Trigonal Sc2SbTe from first principles

This crystal was derived from Sc2SbSe (R-3m) by replacing Se by Te.

We optimised the atoms and lattice with plane-wave r2SCAN in our DFT code, keeping the symmetry. For comparison we relaxed it with the hybrid HSE06 (our DFT code).

Computing times, on virtual CPUs of a shared AMD EPYC server
Method | k-points | One run
r2SCAN (our DFT code) | 10×10×10 | 46 s on 1 CPU
SCAN (GPAW) | 10×10×10 | not given
HSE06 (our DFT code) | 8×8×8 | 30 s on 6 CPUs
One run is the wall time to compute the 4-atom cell from scratch, at fixed geometry with those k-points, plus any analysis of its bands, orbitals and charges, which differs between methods.

The plasma energy is the unscreened one, from the bands' slopes on the Fermi surface, which was sampled on a fine grid of its own, and not on the k-mesh. It is not the plasmon's energy, which is shifted by transitions between bands. Among metals that have been measured, Drude fits to optical data mostly come within 10% of such values for simple and noble metals. They are up to about 40% lower for transition metals and their compounds, and lower still for strongly correlated ones. The mean over directions is a root mean square. The resistivity is only the part that phonons cause in a perfect, ordered crystal, by the Boltzmann equation with harmonic phonons and no thermal expansion. In tests, half of 74 compounds measured 1.1 to 2 times r2SCAN's value, or 1.2 to 2.1 times PBEsol's, in part from their defects. A quarter measured more, carbides often several times as much, and a few about a third less than was computed. The mean over directions is the inverse of the mean conductivity, and is near a polycrystal's value. HSE06 tends to make a metal's bands too wide and its moments too large, so a GGA is often nearer to measurement.

The crystal is trigonal (R-3m). Its primitive cell in POSCAR format:
Sc2SbTe
1.0
-2.0802 3.603 0
2.0802 3.603 0
-2.0802 -1.201 -6.8185
Sc Te Sb
2 1 1
Direct
0.2544 0.4912 0.2367
0.7456 0.5088 0.7633
0.5 0 0.5
0 0 0

Method | Formation energy (eV/atom) | Volume per atom (Å³) | Resistivity from phonons at 300 K (mean over directions), in μΩ cm | Drude plasma energy (mean over directions), in eV
r2SCAN | −1.254 | 25.55 | 24.9 | 4.06
HSE06 | −1.233 | 25.21 | n/a | n/a

It has no band gap in r2SCAN, and the states at the Fermi level are mainly Sc d. It has none in HSE06 either.

At 0 K, r2SCAN finds no imaginary vibration in a supercell of 256 atoms.